Orthorhombic Cs2Ca2H2Cl3F from first principles

This crystal was derived from CsCaHF2 (P4/mmm) by replacing 75% of the F by Cl in an ordered pattern, then rearranging the H and F atoms into a pattern of space group Cmme.

Method
Structure relaxed by HSE06 in our DFT code. Relaxed separately: r2SCAN (our DFT code), r2SCAN+SOC (our DFT code) and the machine-learned potential SevenNet-0+D3(BJ).

Computing times, on virtual CPUs of a shared AMD EPYC server
Method | k-points | One run
HSE06 (our DFT code) | 3×3×2 | 85 s on 2 CPUs
r2SCAN (our DFT code) | 3×3×2 | 61 s on 1 CPU
r2SCAN+SOC (our DFT code) | 3×3×2 | 63 s on 2 CPUs
TM (VASP) | 3×3×2 | not given
DD-r2SCANH (our DFT code) | 2×2×1 | 89 s on 1 CPU
SevenNet-0+D3(BJ) | n/a | under 1 s on 1 CPU
One run is the wall time to compute the 20-atom cell from scratch, at fixed geometry with those k-points, plus any analysis of its bands, orbitals and charges, which differs between methods. One run of DD-r2SCANH (our DFT code) leaves out the run for its permittivity.

Structure
Orthorhombic, Cmme (No. 67), with a = 10.404 Å, b = 11.092 Å, c = 9.029 Å
H 4e (1/4, 1/4, 0), 4g (0, 1/4, 0.256)
F 4f (1/4, 1/4, 1/2)
Cl 8l (1/4, 0, 0.252), 4g (0, 1/4, 0.748)
Ca 8n (0.2322, 1/4, 0.255)
Cs 4c (0, 0, 0), 4d (0, 0, 1/2)

Stability
At 0 K, PBEsol in our DFT code finds it unstable, with imaginary vibration at the zone centre (down to 37i cm⁻¹).

Properties
Property | HSE06 | r2SCAN | r2SCAN+SOC | SevenNet-0+D3(BJ)
Band gap (eV) | 4.82 | 4.14 | 4.14 | n/a
Formation energy (eV/atom) | −1.941 | −2.081 | −2.081 | −1.967
Volume per atom (Å³) | 26.05 | 25.71 | 25.71 | 25.33
Bulk modulus (GPa) | n/a | n/a | n/a | 30
Harmonic-mean electron mass (m_e) | n/a | 0.600 | 0.601 | n/a
Shear modulus (GPa) | n/a | n/a | n/a | 16

In HSE06 the gap is nearly direct in this ordered cell. The hybrid DD-r2SCANH in our DFT code disagrees on the band gap, giving 6.63 eV.